Relaxed structures: CdZnS2

Films of CdZnS2 with (100) faces were cut to different thicknesses. Each has the bulk's composition, and bare surfaces. Indices refer to the conventional cell of the ordered crystal (P-4m2). The in-plane lattice was held at the bulk's, and all atoms relaxed.

CdZnS2 (P-4m2), relaxed in HSE06:
{"group": "P-4m2", "cell": {"a": 3.979, "c": 11.415}, "sites": [["Cd", "2g", 0, 0.5, 0.6366], ["S", "1a", 0, 0, 0], ["S", "1d", 0, 0, 0.5], ["S", "2f", 0.5, 0.5, 0.2264], ["Zn", "2g", 0, 0.5, 0.1134]]}

The (100) surface of CdZnS2 (P-4m2), 5.9 Å film, relaxed in HSE06:
12
Lattice="3.9792 0 0 0 11.4142 0 0 0 16.9288" pbc="T T F"
S 0 5.686 6.286
S 0 11.366 6.44
Cd 1.99 4.353 6.764
Zn 1.99 10.318 6.884
Zn 0 1.165 8.464
S 1.99 2.499 8.464
Cd 0 7.016 8.464
S 1.99 8.627 8.464
Zn 1.99 10.318 10.045
Cd 1.99 4.353 10.165
S 0 11.366 10.489
S 0 5.686 10.643

The (100) surface of CdZnS2 (P-4m2), 5.9 Å film, relaxed in PBEsol:
12
Lattice="3.9289 0 0 0 11.3047 0 0 0 16.9288" pbc="T T F"
S 0 5.647 6.281
S 0 11.264 6.446
Cd 1.964 4.321 6.821
Zn 1.964 10.231 6.933
Zn 0 1.129 8.464
S 1.964 2.449 8.464
Cd 0 6.924 8.464
S 1.964 8.53 8.464
Zn 1.964 10.231 9.996
Cd 1.964 4.321 10.107
S 0 11.264 10.483
S 0 5.647 10.648

The (100) surface of CdZnS2 (P-4m2), 5.9 Å film, relaxed in r2SCAN:
12
Lattice="3.9545 0 0 0 11.417 0 0 0 16.9288" pbc="T T F"
S 0 5.696 6.28
S 0 11.37 6.446
Cd 1.977 4.351 6.79
Zn 1.977 10.334 6.912
Zn 0 1.148 8.464
S 1.977 2.475 8.464
Cd 0 7.011 8.464
S 1.977 8.637 8.464
Zn 1.977 10.334 10.016
Cd 1.977 4.351 10.138
S 0 11.37 10.483
S 0 5.696 10.649

The (100) surface of CdZnS2 (P-4m2), 9.8 Å film, relaxed in HSE06:
20
Lattice="3.9792 0 0 0 11.4142 0 0 0 20.8577" pbc="T T F"
S 0 5.729 6.202
S 0 11.387 6.443
Cd 1.99 4.428 6.777
Zn 1.99 10.382 6.955
Cd 0 7.114 8.302
Zn 0 1.233 8.407
S 1.99 2.542 8.404
S 1.99 8.683 8.496
Cd 1.99 4.08 10.429
S 0 5.649 10.429
Zn 1.99 10.026 10.429
S 0 11.366 10.429
S 1.99 8.683 12.362
Zn 0 1.233 12.451
S 1.99 2.542 12.454
Cd 0 7.114 12.556
Zn 1.99 10.382 13.903
Cd 1.99 4.428 14.08
S 0 11.387 14.415
S 0 5.729 14.655

The (100) surface of CdZnS2 (P-4m2), 9.8 Å film, relaxed in PBEsol:
20
Lattice="3.9289 0 0 0 11.3047 0 0 0 20.8577" pbc="T T F"
S 0 5.688 6.226
S 0 11.286 6.472
Cd 1.964 4.404 6.869
Zn 1.964 10.298 7.024
Cd 0 7.037 8.323
Zn 0 1.204 8.431
S 1.964 2.496 8.43
S 1.964 8.599 8.525
Cd 1.964 4.028 10.429
S 0 5.593 10.429
Zn 1.964 9.93 10.429
S 0 11.252 10.429
S 1.964 8.599 12.332
Zn 0 1.204 12.426
S 1.964 2.496 12.427
Cd 0 7.037 12.535
Zn 1.964 10.298 13.833
Cd 1.964 4.404 13.988
S 0 11.286 14.386
S 0 5.688 14.632

The (100) surface of CdZnS2 (P-4m2), 9.8 Å film, relaxed in r2SCAN:
20
Lattice="3.9545 0 0 0 11.417 0 0 0 20.8577" pbc="T T F"
S 0 5.741 6.206
S 0 11.387 6.461
Cd 1.977 4.435 6.822
Zn 1.977 10.396 6.994
Cd 0 7.117 8.308
Zn 0 1.219 8.417
S 1.977 2.521 8.411
S 1.977 8.699 8.513
Cd 1.977 4.064 10.429
S 0 5.647 10.429
Zn 1.977 10.037 10.429
S 0 11.37 10.429
S 1.977 8.699 12.344
Zn 0 1.219 12.441
S 1.977 2.521 12.446
Cd 0 7.117 12.549
Zn 1.977 10.396 13.864
Cd 1.977 4.435 14.035
S 0 11.387 14.397
S 0 5.741 14.651

The (100) surface of CdZnS2 (P-4m2), 13.8 Å film, relaxed in HSE06:
28
Lattice="3.9792 0 0 0 11.4142 0 0 0 24.7865" pbc="T T F"
S 0 5.745 6.152
S 0 11.399 6.431
Cd 1.99 4.448 6.749
Zn 1.99 10.402 6.959
Cd 0 7.154 8.229
Zn 0 1.261 8.383
S 1.99 2.568 8.38
S 1.99 8.707 8.504
S 0 5.667 10.347
Cd 1.99 4.107 10.419
S 0 11.377 10.405
Zn 1.99 10.057 10.453
Zn 0 1.243 12.393
S 1.99 2.54 12.393
Cd 0 7.169 12.393
S 1.99 8.744 12.393
Zn 1.99 10.057 14.334
Cd 1.99 4.107 14.368
S 0 5.667 14.44
S 0 11.377 14.382
S 1.99 8.707 16.283
Zn 0 1.261 16.403
S 1.99 2.568 16.407
Cd 0 7.154 16.557
Zn 1.99 10.402 17.827
Cd 1.99 4.448 18.038
S 0 11.399 18.355
S 0 5.745 18.635

The (100) surface of CdZnS2 (P-4m2), 13.8 Å film, relaxed in PBEsol:
28
Lattice="3.9289 0 0 0 11.3047 0 0 0 24.7865" pbc="T T F"
S 0 5.7 6.2
S 0 11.301 6.487
Cd 1.964 4.421 6.865
Zn 1.964 10.322 7.055
Cd 0 7.079 8.271
Zn 0 1.235 8.436
S 1.964 2.523 8.436
S 1.964 8.624 8.559
Cd 1.964 4.06 10.446
S 0 5.614 10.369
S 0 11.263 10.43
Zn 1.964 9.962 10.476
Zn 0 1.223 12.393
S 1.964 2.498 12.393
Cd 0 7.102 12.393
S 1.964 8.669 12.393
Cd 1.964 4.06 14.341
Zn 1.964 9.962 14.311
S 0 5.614 14.417
S 0 11.263 14.357
S 1.964 8.624 16.227
Zn 0 1.235 16.351
S 1.964 2.523 16.351
Cd 0 7.079 16.515
Zn 1.964 10.322 17.732
Cd 1.964 4.421 17.922
S 0 11.301 18.299
S 0 5.7 18.587

The (100) surface of CdZnS2 (P-4m2), 13.8 Å film, relaxed in r2SCAN:
28
Lattice="3.9545 0 0 0 11.417 0 0 0 24.7865" pbc="T T F"
S 0 5.754 6.164
S 0 11.4 6.464
Cd 1.977 4.453 6.804
Zn 1.977 10.418 7.013
Cd 0 7.158 8.24
Zn 0 1.249 8.408
S 1.977 2.547 8.402
S 1.977 8.723 8.535
Cd 1.977 4.097 10.432
S 0 5.669 10.354
S 0 11.379 10.417
Zn 1.977 10.068 10.465
Zn 0 1.232 12.393
S 1.977 2.518 12.393
Cd 0 7.178 12.393
S 1.977 8.766 12.393
Zn 1.977 10.068 14.321
Cd 1.977 4.097 14.354
S 0 5.669 14.432
S 0 11.379 14.37
S 1.977 8.723 16.251
Zn 0 1.249 16.379
S 1.977 2.547 16.384
Cd 0 7.158 16.547
Zn 1.977 10.418 17.774
Cd 1.977 4.453 17.982
S 0 11.4 18.323
S 0 5.754 18.622

The (100) surface of CdZnS2 (P-4m2), 17.7 Å film, relaxed in HSE06:
36
Lattice="3.9792 0 0 0 11.4142 0 0 0 28.7153" pbc="T T F"
S 0 5.756 6.119
S 0 11.404 6.412
Cd 1.99 4.46 6.723
Zn 1.99 10.411 6.946
Cd 0 7.17 8.191
Zn 0 1.272 8.36
S 1.99 2.578 8.353
S 1.99 8.719 8.493
S 0 5.675 10.302
Cd 1.99 4.114 10.396
Zn 1.99 10.073 10.445
S 0 11.39 10.385
Cd 0 7.198 12.322
Zn 0 1.258 12.372
S 1.99 2.552 12.372
S 1.99 8.767 12.392
Cd 1.99 4.122 14.358
S 0 5.678 14.358
Zn 1.99 10.073 14.358
S 0 11.375 14.358
Zn 0 1.258 16.343
S 1.99 2.552 16.344
S 1.99 8.767 16.323
Cd 0 7.198 16.393
Cd 1.99 4.114 18.32
Zn 1.99 10.073 18.27
S 0 11.39 18.33
S 0 5.675 18.413
S 1.99 8.719 20.222
Zn 0 1.272 20.355
S 1.99 2.578 20.363
Cd 0 7.17 20.525
Zn 1.99 10.411 21.77
Cd 1.99 4.46 21.993
S 0 11.404 22.303
S 0 5.756 22.597

The (100) surface of CdZnS2 (P-4m2), 17.7 Å film, relaxed in PBEsol:
36
Lattice="3.9289 0 0 0 11.3047 0 0 0 28.7153" pbc="T T F"
S 0 5.709 6.191
S 0 0.004 6.494
Cd 1.964 4.431 6.863
Zn 1.964 10.333 7.067
Cd 0 7.096 8.255
Zn 0 1.246 8.44
S 1.964 2.534 8.435
S 1.964 8.637 8.575
S 0 5.621 10.347
Cd 1.964 4.067 10.449
S 0 11.277 10.437
Zn 1.964 9.978 10.495
Cd 0 7.132 12.344
Zn 0 1.24 12.398
S 1.964 2.512 12.399
S 1.964 8.692 12.42
Cd 1.964 4.078 14.358
S 0 5.625 14.358
Zn 1.964 9.98 14.358
S 0 11.263 14.358
Zn 0 1.24 16.317
S 1.964 2.512 16.317
S 1.964 8.692 16.296
Cd 0 7.132 16.371
Zn 1.964 9.978 18.221
Cd 1.964 4.067 18.267
S 0 11.277 18.279
S 0 5.621 18.368
S 1.964 8.637 20.141
Zn 0 1.246 20.276
S 1.964 2.534 20.28
Cd 0 7.096 20.46
Zn 1.964 10.333 21.648
Cd 1.964 4.431 21.852
S 0 0.004 22.222
S 0 5.709 22.524

The (100) surface of CdZnS2 (P-4m2), 17.7 Å film, relaxed in r2SCAN:
36
Lattice="3.9545 0 0 0 11.417 0 0 0 28.7153" pbc="T T F"
S 0 5.764 6.142
S 0 11.405 6.457
Cd 1.977 4.465 6.79
Zn 1.977 10.427 7.013
Cd 0 7.175 8.211
Zn 0 1.26 8.398
S 1.977 2.558 8.387
S 1.977 8.734 8.539
S 0 5.675 10.317
Cd 1.977 4.102 10.422
S 0 11.394 10.411
Zn 1.977 10.085 10.472
Cd 0 7.208 12.327
Zn 0 1.249 12.386
S 1.977 2.532 12.386
S 1.977 8.789 12.406
Cd 1.977 4.117 14.358
S 0 5.684 14.358
Zn 1.977 10.084 14.358
S 0 11.377 14.358
Zn 0 1.249 16.329
S 1.977 2.532 16.329
S 1.977 8.789 16.309
Cd 0 7.208 16.389
Zn 1.977 10.085 18.243
Cd 1.977 4.102 18.294
S 0 11.394 18.304
S 0 5.675 18.398
S 1.977 8.734 20.176
Zn 0 1.26 20.318
S 1.977 2.558 20.328
Cd 0 7.175 20.505
Zn 1.977 10.427 21.702
Cd 1.977 4.465 21.925
S 0 11.405 22.258
S 0 5.764 22.574
